Relaxed structures: InAl7N5AsP2

A uniaxial stress strained InAl7N5AsP2 along [010]. Positive strain is tensile. Indices refer to the conventional cell of the ordered crystal (Pm). The atoms and the rest of the lattice relaxed, so that the only stress is the imposed one.

InAl7N5AsP2 (Pm), relaxed in SOGGA11 (VASP):
{"group": "Pm", "cell": {"a": 5.986, "b": 3.449, "c": 11.158, "beta": 90.76}, "sites": [["Al", "1a", 0.1257, 0, 0.7363], ["Al", "1a", 0.8102, 0, 0.9718], ["Al", "1a", 0.8187, 0, 0.5041], ["Al", "1b", 0.3061, 0.5, 0.4801], ["Al", "1b", 0.4283, 0.5, 0.0303], ["Al", "1b", 0.6354, 0.5, 0.2843], ["Al", "1b", 0.7001, 0.5, 0.7497], ["As", "1a", 0.2016, 0, 0.9493], ["In", "1a", 0.1727, 0, 0.2446], ["N", "1a", 0.1429, 0, 0.4452], ["N", "1a", 0.8237, 0, 0.6861], ["N", "1b", 0.3661, 0.5, 0.2007], ["N", "1b", 0.6553, 0.5, 0.4518], ["N", "1b", 0.6933, 0.5, 0.9239], ["P", "1a", 0.7823, 0, 0.1806], ["P", "1b", 0.3375, 0.5, 0.681]]}

InAl7N5AsP2 (Pm), relaxed in r2SCAN+D3(BJ)+SOC (our DFT code):
{"group": "Pm", "cell": {"a": 5.976, "b": 3.441, "c": 11.152, "beta": 90.35}, "sites": [["Al", "1a", 0.1255, 0, 0.7367], ["Al", "1a", 0.8033, 0, 0.9763], ["Al", "1a", 0.8202, 0, 0.5037], ["Al", "1b", 0.312, 0.5, 0.4815], ["Al", "1b", 0.4121, 0.5, 0.0254], ["Al", "1b", 0.6396, 0.5, 0.2814], ["Al", "1b", 0.6962, 0.5, 0.7507], ["As", "1a", 0.1903, 0, 0.9479], ["In", "1a", 0.1802, 0, 0.247], ["N", "1a", 0.1492, 0, 0.4455], ["N", "1a", 0.824, 0, 0.6859], ["N", "1b", 0.3703, 0.5, 0.1975], ["N", "1b", 0.6579, 0.5, 0.4498], ["N", "1b", 0.6856, 0.5, 0.9255], ["P", "1a", 0.7968, 0, 0.184], ["P", "1b", 0.3368, 0.5, 0.6813]]}

InAl7N5AsP2 (Pm), -2% uniaxial strain along [010], relaxed in r2SCAN (our DFT code):
{"group": "Pm", "cell": {"a": 6.047, "b": 3.382, "c": 11.235, "beta": 90.3}, "sites": [["Al", "1a", 0.1249, 0, 0.7364], ["Al", "1a", 0.803, 0, 0.9781], ["Al", "1a", 0.8188, 0, 0.5035], ["Al", "1b", 0.3116, 0.5, 0.4826], ["Al", "1b", 0.4102, 0.5, 0.0249], ["Al", "1b", 0.639, 0.5, 0.2812], ["Al", "1b", 0.6959, 0.5, 0.7513], ["As", "1a", 0.1852, 0, 0.9466], ["In", "1a", 0.1804, 0, 0.248], ["N", "1a", 0.1491, 0, 0.4455], ["N", "1a", 0.8262, 0, 0.6858], ["N", "1b", 0.374, 0.5, 0.1961], ["N", "1b", 0.6574, 0.5, 0.449], ["N", "1b", 0.6817, 0.5, 0.9258], ["P", "1a", 0.802, 0, 0.1843], ["P", "1b", 0.3406, 0.5, 0.681]]}

InAl7N5AsP2 (Pm), -2% uniaxial strain along [010], relaxed in PBEsol (our DFT code):
{"group": "Pm", "cell": {"a": 6.049, "b": 3.374, "c": 11.263, "beta": 90.12}, "sites": [["Al", "1a", 0.1219, 0, 0.7346], ["Al", "1a", 0.8065, 0, 0.9759], ["Al", "1a", 0.817, 0, 0.5031], ["Al", "1b", 0.3084, 0.5, 0.4821], ["Al", "1b", 0.4234, 0.5, 0.0296], ["Al", "1b", 0.637, 0.5, 0.2826], ["Al", "1b", 0.6977, 0.5, 0.7505], ["As", "1a", 0.1917, 0, 0.9453], ["In", "1a", 0.1759, 0, 0.2494], ["N", "1a", 0.1439, 0, 0.4463], ["N", "1a", 0.8238, 0, 0.6845], ["N", "1b", 0.3707, 0.5, 0.1984], ["N", "1b", 0.6553, 0.5, 0.4499], ["N", "1b", 0.6866, 0.5, 0.9244], ["P", "1a", 0.7986, 0, 0.1823], ["P", "1b", 0.3417, 0.5, 0.681]]}

InAl7N5AsP2 (Pm), -2% uniaxial strain along [010], relaxed in r2SCAN+D3(BJ)+SOC (our DFT code):
{"group": "Pm", "cell": {"a": 6.02, "b": 3.372, "c": 11.191, "beta": 90.32}, "sites": [["Al", "1a", 0.1252, 0, 0.7366], ["Al", "1a", 0.804, 0, 0.9773], ["Al", "1a", 0.819, 0, 0.5036], ["Al", "1b", 0.311, 0.5, 0.4823], ["Al", "1b", 0.4122, 0.5, 0.0254], ["Al", "1b", 0.6386, 0.5, 0.2816], ["Al", "1b", 0.6965, 0.5, 0.7509], ["As", "1a", 0.1868, 0, 0.947], ["In", "1a", 0.1788, 0, 0.2478], ["N", "1a", 0.1479, 0, 0.4455], ["N", "1a", 0.8262, 0, 0.6856], ["N", "1b", 0.3728, 0.5, 0.1967], ["N", "1b", 0.6571, 0.5, 0.4495], ["N", "1b", 0.6829, 0.5, 0.9254], ["P", "1a", 0.8002, 0, 0.1837], ["P", "1b", 0.3408, 0.5, 0.681]]}

InAl7N5AsP2 (Pm), -2% uniaxial strain along [010], relaxed in HSE06 (our DFT code):
{"group": "Pm", "cell": {"a": 6.021, "b": 3.386, "c": 11.196, "beta": 90.56}, "sites": [["Al", "1a", 0.1266, 0, 0.7377], ["Al", "1a", 0.8057, 0, 0.9762], ["Al", "1a", 0.8195, 0, 0.5038], ["Al", "1b", 0.3103, 0.5, 0.4817], ["Al", "1b", 0.4131, 0.5, 0.0259], ["Al", "1b", 0.6374, 0.5, 0.282], ["Al", "1b", 0.6965, 0.5, 0.7507], ["As", "1a", 0.19, 0, 0.9485], ["In", "1a", 0.177, 0, 0.2465], ["N", "1a", 0.1482, 0, 0.4443], ["N", "1a", 0.8268, 0, 0.6859], ["N", "1b", 0.37, 0.5, 0.1985], ["N", "1b", 0.6579, 0.5, 0.4497], ["N", "1b", 0.6849, 0.5, 0.9249], ["P", "1a", 0.7963, 0, 0.1832], ["P", "1b", 0.3397, 0.5, 0.6805]]}

InAl7N5AsP2 (Pm), -1% uniaxial strain along [010], relaxed in r2SCAN (our DFT code):
{"group": "Pm", "cell": {"a": 6.026, "b": 3.417, "c": 11.218, "beta": 90.3}, "sites": [["Al", "1a", 0.125, 0, 0.7363], ["Al", "1a", 0.8027, 0, 0.9777], ["Al", "1a", 0.8195, 0, 0.5035], ["Al", "1b", 0.3121, 0.5, 0.4822], ["Al", "1b", 0.4103, 0.5, 0.0249], ["Al", "1b", 0.6395, 0.5, 0.2811], ["Al", "1b", 0.6958, 0.5, 0.7512], ["As", "1a", 0.1869, 0, 0.947], ["In", "1a", 0.181, 0, 0.2476], ["N", "1a", 0.1496, 0, 0.4455], ["N", "1a", 0.8252, 0, 0.6859], ["N", "1b", 0.3727, 0.5, 0.1965], ["N", "1b", 0.6576, 0.5, 0.4492], ["N", "1b", 0.683, 0.5, 0.9259], ["P", "1a", 0.8003, 0, 0.1845], ["P", "1b", 0.3387, 0.5, 0.6811]]}

InAl7N5AsP2 (Pm), -1% uniaxial strain along [010], relaxed in PBEsol (our DFT code):
{"group": "Pm", "cell": {"a": 6.019, "b": 3.409, "c": 11.23, "beta": 90.28}, "sites": [["Al", "1a", 0.1234, 0, 0.7357], ["Al", "1a", 0.8069, 0, 0.9753], ["Al", "1a", 0.818, 0, 0.5035], ["Al", "1b", 0.309, 0.5, 0.4815], ["Al", "1b", 0.4213, 0.5, 0.0287], ["Al", "1b", 0.6374, 0.5, 0.2826], ["Al", "1b", 0.6976, 0.5, 0.7503], ["As", "1a", 0.1939, 0, 0.9467], ["In", "1a", 0.1759, 0, 0.2481], ["N", "1a", 0.1453, 0, 0.4457], ["N", "1a", 0.8233, 0, 0.685], ["N", "1b", 0.3687, 0.5, 0.1988], ["N", "1b", 0.6563, 0.5, 0.4502], ["N", "1b", 0.6883, 0.5, 0.9245], ["P", "1a", 0.7954, 0, 0.1823], ["P", "1b", 0.3394, 0.5, 0.6809]]}

InAl7N5AsP2 (Pm), -1% uniaxial strain along [010], relaxed in r2SCAN+D3(BJ)+SOC (our DFT code):
{"group": "Pm", "cell": {"a": 5.999, "b": 3.406, "c": 11.173, "beta": 90.32}, "sites": [["Al", "1a", 0.1252, 0, 0.7365], ["Al", "1a", 0.8035, 0, 0.9769], ["Al", "1a", 0.8195, 0, 0.5036], ["Al", "1b", 0.3115, 0.5, 0.4819], ["Al", "1b", 0.4123, 0.5, 0.0255], ["Al", "1b", 0.6392, 0.5, 0.2815], ["Al", "1b", 0.6964, 0.5, 0.7508], ["As", "1a", 0.1884, 0, 0.9473], ["In", "1a", 0.1796, 0, 0.2475], ["N", "1a", 0.1485, 0, 0.4456], ["N", "1a", 0.8251, 0, 0.6858], ["N", "1b", 0.3717, 0.5, 0.197], ["N", "1b", 0.6574, 0.5, 0.4496], ["N", "1b", 0.6842, 0.5, 0.9255], ["P", "1a", 0.7987, 0, 0.1839], ["P", "1b", 0.3389, 0.5, 0.6811]]}

InAl7N5AsP2 (Pm), -1% uniaxial strain along [010], relaxed in HSE06 (our DFT code):
{"group": "Pm", "cell": {"a": 6.001, "b": 3.421, "c": 11.181, "beta": 90.53}, "sites": [["Al", "1a", 0.1264, 0, 0.7373], ["Al", "1a", 0.8049, 0, 0.976], ["Al", "1a", 0.82, 0, 0.5038], ["Al", "1b", 0.311, 0.5, 0.4813], ["Al", "1b", 0.413, 0.5, 0.0259], ["Al", "1b", 0.638, 0.5, 0.2818], ["Al", "1b", 0.6964, 0.5, 0.7507], ["As", "1a", 0.1912, 0, 0.9485], ["In", "1a", 0.1782, 0, 0.2464], ["N", "1a", 0.1488, 0, 0.4445], ["N", "1a", 0.8256, 0, 0.6861], ["N", "1b", 0.3691, 0.5, 0.1985], ["N", "1b", 0.6581, 0.5, 0.4498], ["N", "1b", 0.6859, 0.5, 0.9252], ["P", "1a", 0.7954, 0, 0.1835], ["P", "1b", 0.3379, 0.5, 0.6807]]}

InAl7N5AsP2 (Pm), +1% uniaxial strain along [010], relaxed in r2SCAN (our DFT code):
{"group": "Pm", "cell": {"a": 5.98, "b": 3.486, "c": 11.176, "beta": 90.36}, "sites": [["Al", "1a", 0.1257, 0, 0.7367], ["Al", "1a", 0.8022, 0, 0.9766], ["Al", "1a", 0.8211, 0, 0.5037], ["Al", "1b", 0.3133, 0.5, 0.4813], ["Al", "1b", 0.4098, 0.5, 0.0248], ["Al", "1b", 0.6404, 0.5, 0.2809], ["Al", "1b", 0.6954, 0.5, 0.7509], ["As", "1a", 0.1905, 0, 0.9481], ["In", "1a", 0.1822, 0, 0.2467], ["N", "1a", 0.1509, 0, 0.4454], ["N", "1a", 0.8233, 0, 0.6861], ["N", "1b", 0.37, 0.5, 0.1974], ["N", "1b", 0.6584, 0.5, 0.4495], ["N", "1b", 0.6856, 0.5, 0.9259], ["P", "1a", 0.7965, 0, 0.1847], ["P", "1b", 0.3345, 0.5, 0.6814]]}

InAl7N5AsP2 (Pm), +1% uniaxial strain along [010], relaxed in PBEsol (our DFT code):
{"group": "Pm", "cell": {"a": 5.969, "b": 3.478, "c": 11.175, "beta": 90.46}, "sites": [["Al", "1a", 0.1254, 0, 0.7368], ["Al", "1a", 0.8061, 0, 0.974], ["Al", "1a", 0.82, 0, 0.5039], ["Al", "1b", 0.3101, 0.5, 0.4803], ["Al", "1b", 0.4194, 0.5, 0.0279], ["Al", "1b", 0.6385, 0.5, 0.2825], ["Al", "1b", 0.6974, 0.5, 0.7499], ["As", "1a", 0.1972, 0, 0.9487], ["In", "1a", 0.1767, 0, 0.2464], ["N", "1a", 0.1471, 0, 0.445], ["N", "1a", 0.8223, 0, 0.6859], ["N", "1b", 0.3658, 0.5, 0.1998], ["N", "1b", 0.6579, 0.5, 0.4509], ["N", "1b", 0.6906, 0.5, 0.9245], ["P", "1a", 0.7904, 0, 0.1825], ["P", "1b", 0.3351, 0.5, 0.6809]]}

InAl7N5AsP2 (Pm), +1% uniaxial strain along [010], relaxed in r2SCAN+D3(BJ)+SOC (our DFT code):
{"group": "Pm", "cell": {"a": 5.952, "b": 3.475, "c": 11.129, "beta": 90.39}, "sites": [["Al", "1a", 0.1258, 0, 0.737], ["Al", "1a", 0.8031, 0, 0.9758], ["Al", "1a", 0.821, 0, 0.5039], ["Al", "1b", 0.3126, 0.5, 0.481], ["Al", "1b", 0.4119, 0.5, 0.0253], ["Al", "1b", 0.6402, 0.5, 0.2813], ["Al", "1b", 0.696, 0.5, 0.7505], ["As", "1a", 0.1923, 0, 0.9485], ["In", "1a", 0.1807, 0, 0.2464], ["N", "1a", 0.1499, 0, 0.4454], ["N", "1a", 0.823, 0, 0.6861], ["N", "1b", 0.3689, 0.5, 0.198], ["N", "1b", 0.6585, 0.5, 0.45], ["N", "1b", 0.687, 0.5, 0.9255], ["P", "1a", 0.7947, 0, 0.184], ["P", "1b", 0.3345, 0.5, 0.6814]]}

InAl7N5AsP2 (Pm), +1% uniaxial strain along [010], relaxed in HSE06 (our DFT code):
{"group": "Pm", "cell": {"a": 5.963, "b": 3.49, "c": 11.151, "beta": 90.4}, "sites": [["Al", "1a", 0.1255, 0, 0.7365], ["Al", "1a", 0.8035, 0, 0.9754], ["Al", "1a", 0.8211, 0, 0.5037], ["Al", "1b", 0.3124, 0.5, 0.4807], ["Al", "1b", 0.4135, 0.5, 0.0262], ["Al", "1b", 0.6393, 0.5, 0.2814], ["Al", "1b", 0.696, 0.5, 0.7506], ["As", "1a", 0.1941, 0, 0.9485], ["In", "1a", 0.1806, 0, 0.2464], ["N", "1a", 0.1499, 0, 0.4448], ["N", "1a", 0.8228, 0, 0.6862], ["N", "1b", 0.3673, 0.5, 0.1989], ["N", "1b", 0.6583, 0.5, 0.4498], ["N", "1b", 0.6881, 0.5, 0.9255], ["P", "1a", 0.7937, 0, 0.1841], ["P", "1b", 0.334, 0.5, 0.6812]]}

InAl7N5AsP2 (Pm), +2% uniaxial strain along [010], relaxed in r2SCAN (our DFT code):
{"group": "Pm", "cell": {"a": 5.958, "b": 3.52, "c": 11.157, "beta": 90.34}, "sites": [["Al", "1a", 0.1256, 0, 0.7365], ["Al", "1a", 0.8018, 0, 0.9763], ["Al", "1a", 0.8218, 0, 0.5038], ["Al", "1b", 0.314, 0.5, 0.481], ["Al", "1b", 0.4098, 0.5, 0.0248], ["Al", "1b", 0.641, 0.5, 0.2807], ["Al", "1b", 0.6952, 0.5, 0.7509], ["As", "1a", 0.1922, 0, 0.9484], ["In", "1a", 0.1831, 0, 0.2465], ["N", "1a", 0.1514, 0, 0.4455], ["N", "1a", 0.8222, 0, 0.6862], ["N", "1b", 0.369, 0.5, 0.1976], ["N", "1b", 0.6587, 0.5, 0.4495], ["N", "1b", 0.6868, 0.5, 0.926], ["P", "1a", 0.7951, 0, 0.1849], ["P", "1b", 0.3325, 0.5, 0.6816]]}

InAl7N5AsP2 (Pm), +2% uniaxial strain along [010], relaxed in PBEsol (our DFT code):
{"group": "Pm", "cell": {"a": 5.947, "b": 3.512, "c": 11.153, "beta": 90.43}, "sites": [["Al", "1a", 0.1251, 0, 0.7367], ["Al", "1a", 0.8055, 0, 0.9736], ["Al", "1a", 0.8205, 0, 0.5039], ["Al", "1b", 0.3106, 0.5, 0.4799], ["Al", "1b", 0.4194, 0.5, 0.0279], ["Al", "1b", 0.6393, 0.5, 0.2824], ["Al", "1b", 0.6971, 0.5, 0.7498], ["As", "1a", 0.1988, 0, 0.949], ["In", "1a", 0.1778, 0, 0.2461], ["N", "1a", 0.1479, 0, 0.445], ["N", "1a", 0.8208, 0, 0.686], ["N", "1b", 0.3649, 0.5, 0.2001], ["N", "1b", 0.6583, 0.5, 0.4511], ["N", "1b", 0.6919, 0.5, 0.9247], ["P", "1a", 0.7892, 0, 0.1827], ["P", "1b", 0.3329, 0.5, 0.6812]]}

InAl7N5AsP2 (Pm), +2% uniaxial strain along [010], relaxed in SOGGA11 (VASP):
{"group": "Pm", "cell": {"a": 5.938, "b": 3.52, "c": 11.112, "beta": 90.7}, "sites": [["Al", "1a", 0.1251, 0, 0.736], ["Al", "1a", 0.808, 0, 0.9709], ["Al", "1a", 0.8197, 0, 0.5041], ["Al", "1b", 0.3074, 0.5, 0.4792], ["Al", "1b", 0.4271, 0.5, 0.0299], ["Al", "1b", 0.6377, 0.5, 0.2839], ["Al", "1b", 0.6995, 0.5, 0.7495], ["As", "1a", 0.2042, 0, 0.9498], ["In", "1a", 0.1758, 0, 0.2441], ["N", "1a", 0.1451, 0, 0.4454], ["N", "1a", 0.8204, 0, 0.6867], ["N", "1b", 0.3646, 0.5, 0.2013], ["N", "1b", 0.6567, 0.5, 0.4522], ["N", "1b", 0.6956, 0.5, 0.9244], ["P", "1a", 0.7804, 0, 0.1811], ["P", "1b", 0.3327, 0.5, 0.6815]]}

InAl7N5AsP2 (Pm), +2% uniaxial strain along [010], relaxed in r2SCAN+D3(BJ)+SOC (our DFT code):
{"group": "Pm", "cell": {"a": 5.931, "b": 3.51, "c": 11.11, "beta": 90.38}, "sites": [["Al", "1a", 0.1257, 0, 0.7368], ["Al", "1a", 0.8026, 0, 0.9754], ["Al", "1a", 0.8216, 0, 0.5039], ["Al", "1b", 0.3131, 0.5, 0.4806], ["Al", "1b", 0.4119, 0.5, 0.0254], ["Al", "1b", 0.6408, 0.5, 0.2811], ["Al", "1b", 0.6957, 0.5, 0.7504], ["As", "1a", 0.1939, 0, 0.9488], ["In", "1a", 0.1817, 0, 0.2462], ["N", "1a", 0.1505, 0, 0.4454], ["N", "1a", 0.8218, 0, 0.6862], ["N", "1b", 0.3678, 0.5, 0.1983], ["N", "1b", 0.6589, 0.5, 0.45], ["N", "1b", 0.6882, 0.5, 0.9256], ["P", "1a", 0.7933, 0, 0.1842], ["P", "1b", 0.3324, 0.5, 0.6816]]}

InAl7N5AsP2 (Pm), +2% uniaxial strain along [010], relaxed in HSE06 (our DFT code):
{"group": "Pm", "cell": {"a": 5.941, "b": 3.524, "c": 11.132, "beta": 90.38}, "sites": [["Al", "1a", 0.1254, 0, 0.7364], ["Al", "1a", 0.8031, 0, 0.975], ["Al", "1a", 0.8218, 0, 0.5038], ["Al", "1b", 0.3131, 0.5, 0.4804], ["Al", "1b", 0.4134, 0.5, 0.0262], ["Al", "1b", 0.6399, 0.5, 0.2812], ["Al", "1b", 0.6957, 0.5, 0.7506], ["As", "1a", 0.1957, 0, 0.9488], ["In", "1a", 0.1816, 0, 0.2462], ["N", "1a", 0.1505, 0, 0.4449], ["N", "1a", 0.8216, 0, 0.6863], ["N", "1b", 0.3663, 0.5, 0.1992], ["N", "1b", 0.6586, 0.5, 0.4499], ["N", "1b", 0.6893, 0.5, 0.9257], ["P", "1a", 0.7923, 0, 0.1843], ["P", "1b", 0.3318, 0.5, 0.6814]]}

InAl7N5AsP2 (Pm), +2% uniaxial strain along [010], other dimensions held, relaxed in r2SCAN (our DFT code):
{"group": "Pm", "cell": {"a": 6.005, "b": 3.52, "c": 11.201, "beta": 90.28}, "sites": [["Al", "1a", 0.1253, 0, 0.7361], ["Al", "1a", 0.8012, 0, 0.9774], ["Al", "1a", 0.8215, 0, 0.5035], ["Al", "1b", 0.3146, 0.5, 0.4814], ["Al", "1b", 0.4075, 0.5, 0.024], ["Al", "1b", 0.6409, 0.5, 0.2803], ["Al", "1b", 0.6946, 0.5, 0.7512], ["As", "1a", 0.1896, 0, 0.948], ["In", "1a", 0.1843, 0, 0.2467], ["N", "1a", 0.1523, 0, 0.4455], ["N", "1a", 0.8231, 0, 0.6862], ["N", "1b", 0.3707, 0.5, 0.1969], ["N", "1b", 0.6585, 0.5, 0.449], ["N", "1b", 0.6848, 0.5, 0.9265], ["P", "1a", 0.7978, 0, 0.1857], ["P", "1b", 0.3333, 0.5, 0.6817]]}

InAl7N5AsP2 (Pm), +2% uniaxial strain along [010], other dimensions held, relaxed in PBEsol (our DFT code):
{"group": "Pm", "cell": {"a": 5.992, "b": 3.512, "c": 11.2, "beta": 90.39}, "sites": [["Al", "1a", 0.1248, 0, 0.7362], ["Al", "1a", 0.804, 0, 0.9749], ["Al", "1a", 0.8205, 0, 0.5036], ["Al", "1b", 0.3116, 0.5, 0.4804], ["Al", "1b", 0.4161, 0.5, 0.0268], ["Al", "1b", 0.6395, 0.5, 0.2819], ["Al", "1b", 0.6965, 0.5, 0.7503], ["As", "1a", 0.1953, 0, 0.9484], ["In", "1a", 0.1798, 0, 0.2465], ["N", "1a", 0.149, 0, 0.4451], ["N", "1a", 0.8217, 0, 0.686], ["N", "1b", 0.3671, 0.5, 0.1991], ["N", "1b", 0.6582, 0.5, 0.4505], ["N", "1b", 0.6892, 0.5, 0.9252], ["P", "1a", 0.7928, 0, 0.1837], ["P", "1b", 0.3338, 0.5, 0.6813]]}

InAl7N5AsP2 (Pm), +2% uniaxial strain along [010], other dimensions held, relaxed in r2SCAN+D3(BJ)+SOC (our DFT code):
{"group": "Pm", "cell": {"a": 5.976, "b": 3.51, "c": 11.152, "beta": 90.35}, "sites": [["Al", "1a", 0.1255, 0, 0.7364], ["Al", "1a", 0.8019, 0, 0.9765], ["Al", "1a", 0.8215, 0, 0.5037], ["Al", "1b", 0.3138, 0.5, 0.4811], ["Al", "1b", 0.4095, 0.5, 0.0245], ["Al", "1b", 0.6408, 0.5, 0.2807], ["Al", "1b", 0.6952, 0.5, 0.7508], ["As", "1a", 0.1912, 0, 0.9484], ["In", "1a", 0.183, 0, 0.2464], ["N", "1a", 0.1513, 0, 0.4455], ["N", "1a", 0.8227, 0, 0.6862], ["N", "1b", 0.3696, 0.5, 0.1975], ["N", "1b", 0.6587, 0.5, 0.4496], ["N", "1b", 0.6862, 0.5, 0.9261], ["P", "1a", 0.7961, 0, 0.1851], ["P", "1b", 0.3332, 0.5, 0.6817]]}

InAl7N5AsP2 (Pm), +2% uniaxial strain along [010], other dimensions held, relaxed in HSE06 (our DFT code):
{"group": "Pm", "cell": {"a": 5.983, "b": 3.524, "c": 11.168, "beta": 90.44}, "sites": [["Al", "1a", 0.1253, 0, 0.736], ["Al", "1a", 0.8023, 0, 0.976], ["Al", "1a", 0.8217, 0, 0.5035], ["Al", "1b", 0.3137, 0.5, 0.4807], ["Al", "1b", 0.4114, 0.5, 0.0255], ["Al", "1b", 0.6398, 0.5, 0.2809], ["Al", "1b", 0.6953, 0.5, 0.7509], ["As", "1a", 0.1931, 0, 0.9485], ["In", "1a", 0.1827, 0, 0.2463], ["N", "1a", 0.1513, 0, 0.4448], ["N", "1a", 0.8225, 0, 0.6862], ["N", "1b", 0.3677, 0.5, 0.1985], ["N", "1b", 0.6585, 0.5, 0.4495], ["N", "1b", 0.6874, 0.5, 0.9261], ["P", "1a", 0.7946, 0, 0.185], ["P", "1b", 0.3326, 0.5, 0.6815]]}
